Relaxed structures: AuCuSn2

A uniaxial stress strained AuCuSn2 along [010]. Positive strain is tensile. Indices refer to the conventional cell of the ordered crystal (Pnnm). On the hexagonal axes of the simpler crystal in which Cu and Au aren't told apart, [010] is of the type <10-10>. The atoms and the rest of the lattice relaxed, so that the only stress is the imposed one.

AuCuSn2 (Pnnm), relaxed in r2SCAN (VASP):
{"group": "Pnnm", "cell": {"a": 5.271, "b": 7.294, "c": 4.346}, "sites": [["Au", "2a", 0, 0, 0], ["Cu", "2d", 0, 0.5, 0.5], ["Sn", "4g", 0.2307, 0.3435, 0]]}

AuCuSn2 (Pnnm), -2% uniaxial strain along [010], relaxed in r2SCAN (VASP):
{"group": "Pnnm", "cell": {"a": 5.289, "b": 7.143, "c": 4.395}, "sites": [["Au", "2a", 0, 0, 0], ["Cu", "2d", 0, 0.5, 0.5], ["Sn", "4g", 0.2318, 0.3484, 0]]}

AuCuSn2 (Pnnm), -2% uniaxial strain along [010], relaxed in PBE (VASP):
{"group": "Pnnm", "cell": {"a": 5.349, "b": 7.257, "c": 4.436}, "sites": [["Au", "2a", 0, 0, 0], ["Cu", "2d", 0, 0.5, 0.5], ["Sn", "4g", 0.2331, 0.3464, 0]]}

AuCuSn2 (Pnnm), -1% uniaxial strain along [010], relaxed in r2SCAN (VASP):
{"group": "Pnnm", "cell": {"a": 5.28, "b": 7.216, "c": 4.374}, "sites": [["Au", "2a", 0, 0, 0], ["Cu", "2d", 0, 0.5, 0.5], ["Sn", "4g", 0.2312, 0.3463, 0]]}

AuCuSn2 (Pnnm), -1% uniaxial strain along [010], relaxed in PBE (VASP):
{"group": "Pnnm", "cell": {"a": 5.341, "b": 7.331, "c": 4.415}, "sites": [["Au", "2a", 0, 0, 0], ["Cu", "2d", 0, 0.5, 0.5], ["Sn", "4g", 0.2326, 0.3443, 0]]}

AuCuSn2 (Pnnm), +1% uniaxial strain along [010], relaxed in r2SCAN (VASP):
{"group": "Pnnm", "cell": {"a": 5.263, "b": 7.362, "c": 4.321}, "sites": [["Au", "2a", 0, 0, 0], ["Cu", "2d", 0, 0.5, 0.5], ["Sn", "4g", 0.2306, 0.341, 0]]}

AuCuSn2 (Pnnm), +1% uniaxial strain along [010], relaxed in PBE (VASP):
{"group": "Pnnm", "cell": {"a": 5.32, "b": 7.48, "c": 4.364}, "sites": [["Au", "2a", 0, 0, 0], ["Cu", "2d", 0, 0.5, 0.5], ["Sn", "4g", 0.2318, 0.3397, 0]]}

AuCuSn2 (Pnnm), +2% uniaxial strain along [010], relaxed in r2SCAN (VASP):
{"group": "Pnnm", "cell": {"a": 5.254, "b": 7.435, "c": 4.296}, "sites": [["Au", "2a", 0, 0, 0], ["Cu", "2d", 0, 0.5, 0.5], ["Sn", "4g", 0.2304, 0.3384, 0]]}

AuCuSn2 (Pnnm), +2% uniaxial strain along [010], relaxed in PBE (VASP):
{"group": "Pnnm", "cell": {"a": 5.313, "b": 7.554, "c": 4.336}, "sites": [["Au", "2a", 0, 0, 0], ["Cu", "2d", 0, 0.5, 0.5], ["Sn", "4g", 0.2316, 0.3372, 0]]}

AuCuSn2 (Pnnm), +2% uniaxial strain along [010], other dimensions held, relaxed in r2SCAN (VASP):
{"group": "Pnnm", "cell": {"a": 5.269, "b": 7.435, "c": 4.351}, "sites": [["Au", "2a", 0, 0, 0], ["Cu", "2d", 0, 0.5, 0.5], ["Sn", "4g", 0.2304, 0.3405, 0]]}

AuCuSn2 (Pnnm), +2% uniaxial strain along [010], other dimensions held, relaxed in PBE (VASP):
{"group": "Pnnm", "cell": {"a": 5.33, "b": 7.554, "c": 4.391}, "sites": [["Au", "2a", 0, 0, 0], ["Cu", "2d", 0, 0.5, 0.5], ["Sn", "4g", 0.2319, 0.3392, 0]]}
